Relaxed structures: ZnSnSb2

In ZnSnSb2, a fraction x of the Zn atoms was replaced by Cd. Every composition used one cell of 8 atoms with 2 of these sites, and the atoms and the lattice relaxed.

ZnSnSb2 (I-42d), relaxed in PBEsol (VASP):
{"group": "I-42d", "cell": {"a": 6.277, "c": 12.619}, "sites": [["Sb", "8d", 0.222, 0.75, 0.125], ["Sn", "4b", 0, 0, 0.5], ["Zn", "4a", 0, 0, 0]]}

ZnSnSb2 (I-42d), relaxed in GAM (VASP):
{"group": "I-42d", "cell": {"a": 6.515, "c": 13.06}, "sites": [["Sb", "8d", 0.2292, 0.75, 0.125], ["Sn", "4b", 0, 0, 0.5], ["Zn", "4a", 0, 0, 0]]}

ZnSnSb2 (I-42d), relaxed in sX-LDA (VASP):
{"group": "I-42d", "cell": {"a": 6.249, "c": 12.558}, "sites": [["Sb", "8d", 0.2288, 0.75, 0.125], ["Sn", "4b", 0, 0, 0.5], ["Zn", "4a", 0, 0, 0]]}

ZnSnSb2 (I-42d), relaxed in WC (SIESTA):
{"group": "I-42d", "cell": {"a": 6.325, "c": 12.762}, "sites": [["Sb", "8d", 0.224, 0.75, 0.125], ["Sn", "4b", 0, 0, 0.5], ["Zn", "4a", 0, 0, 0]]}

ZnCdSn2Sb4 (I-4), relaxed in PBEsol (VASP):
{"group": "I-4", "cell": {"a": 6.388, "c": 12.798}, "sites": [["Cd", "2c", 0, 0.5, 0.25], ["Sb", "8g", 0.2338, 0.7608, 0.1207], ["Sn", "2b", 0, 0, 0.5], ["Sn", "2d", 0, 0.5, 0.75], ["Zn", "2a", 0, 0, 0]]}

ZnCdSn2Sb4 (I-4), relaxed in GAM (VASP):
{"group": "I-4", "cell": {"a": 6.639, "c": 13.229}, "sites": [["Cd", "2c", 0, 0.5, 0.25], ["Sb", "8g", 0.2399, 0.2407, 0.879], ["Sn", "2b", 0, 0, 0.5], ["Sn", "2d", 0, 0.5, 0.75], ["Zn", "2a", 0, 0, 0]]}

ZnCdSn2Sb4 (I-4), relaxed in HSE06 (VASP):
{"group": "I-4", "cell": {"a": 6.427, "c": 12.825}, "sites": [["Cd", "2c", 0, 0.5, 0.25], ["Sb", "8g", 0.2388, 0.76, 0.1209], ["Sn", "2b", 0, 0, 0.5], ["Sn", "2d", 0, 0.5, 0.75], ["Zn", "2a", 0, 0, 0]]}

ZnCdSn2Sb4 (I-4), relaxed in sX-LDA (VASP):
{"group": "I-4", "cell": {"a": 6.353, "c": 12.672}, "sites": [["Cd", "2c", 0, 0.5, 0.25], ["Sb", "8g", 0.2393, 0.7593, 0.1211], ["Sn", "2b", 0, 0, 0.5], ["Sn", "2d", 0, 0.5, 0.75], ["Zn", "2a", 0, 0, 0]]}

ZnCdSn2Sb4 (I-4), relaxed in WC (SIESTA):
{"group": "I-4", "cell": {"a": 6.43, "c": 12.908}, "sites": [["Cd", "2c", 0, 0.5, 0.25], ["Sb", "8g", 0.2346, 0.7597, 0.1211], ["Sn", "2b", 0, 0, 0.5], ["Sn", "2d", 0, 0.5, 0.75], ["Zn", "2a", 0, 0, 0]]}

CdSnSb2 (I-42d), relaxed in PBEsol (VASP):
{"group": "I-42d", "cell": {"a": 6.517, "c": 12.91}, "sites": [["Cd", "4a", 0, 0, 0], ["Sb", "8d", 0.2458, 0.75, 0.125], ["Sn", "4b", 0, 0, 0.5]]}

CdSnSb2 (I-42d), relaxed in GAM (VASP):
{"group": "I-42d", "cell": {"a": 6.774, "c": 13.349}, "sites": [["Cd", "4a", 0, 0, 0], ["Sb", "8d", 0.2475, 0.75, 0.625], ["Sn", "4b", 0, 0, 0.5]]}

CdSnSb2 (I-42d), relaxed in HSE06 (VASP):
{"group": "I-42d", "cell": {"a": 6.543, "c": 12.985}, "sites": [["Cd", "4a", 0, 0, 0], ["Sb", "8d", 0.2498, 0.75, 0.625], ["Sn", "4b", 0, 0, 0.5]]}

CdSnSb2 (I-42d), relaxed in sX-LDA (VASP):
{"group": "I-42d", "cell": {"a": 6.457, "c": 12.824}, "sites": [["Cd", "4a", 0, 0, 0], ["Sb", "8d", 0.2498, 0.75, 0.125], ["Sn", "4b", 0, 0, 0.5]]}

CdSnSb2 (I-42d), relaxed in WC (SIESTA):
{"group": "I-42d", "cell": {"a": 6.549, "c": 13.003}, "sites": [["Cd", "4a", 0, 0, 0], ["Sb", "8d", 0.2454, 0.75, 0.125], ["Sn", "4b", 0, 0, 0.5]]}
